Relaxed structures: LaCo5

Biaxial strain was applied to LaCo5 in the (0001) plane. Positive strain is tensile. The atoms and the rest of the lattice relaxed, so that the only stress is the imposed one.

LaCo5 (P6/mmm), -2% biaxial strain in the (0001) plane, spin-polarized, relaxed in PBE (VASP):
{"group": "P6/mmm", "cell": {"a": 4.935, "c": 4.033}, "sites": [["Co", "2c", "1/3", "2/3", 0], ["Co", "3g", 0, 0.5, 0.5], ["La", "1a", 0, 0, 0]]}

LaCo5 (P6/mmm), -1% biaxial strain in the (0001) plane, spin-polarized, relaxed in PBE (VASP):
{"group": "P6/mmm", "cell": {"a": 4.986, "c": 3.996}, "sites": [["Co", "2c", "1/3", "2/3", 0], ["Co", "3g", 0, 0.5, 0.5], ["La", "1a", 0, 0, 0]]}

LaCo5 (P6/mmm), +1% biaxial strain in the (0001) plane, spin-polarized, relaxed in PBE (VASP):
{"group": "P6/mmm", "cell": {"a": 5.086, "c": 3.917}, "sites": [["Co", "2c", "1/3", "2/3", 0], ["Co", "3g", 0, 0.5, 0.5], ["La", "1a", 0, 0, 0]]}

LaCo5 (P6/mmm), +2% biaxial strain in the (0001) plane, spin-polarized, relaxed in PBE (VASP):
{"group": "P6/mmm", "cell": {"a": 5.137, "c": 3.875}, "sites": [["Co", "2c", "1/3", "2/3", 0], ["Co", "3g", 0, 0.5, 0.5], ["La", "1a", 0, 0, 0]]}

LaCo5 (P6/mmm), +2% biaxial strain in the (0001) plane, other dimensions held, spin-polarized, relaxed in PBE (VASP):
{"group": "P6/mmm", "cell": {"a": 5.137, "c": 3.957}, "sites": [["Co", "2c", "1/3", "2/3", 0], ["Co", "3g", 0, 0.5, 0.5], ["La", "1a", 0, 0, 0]]}
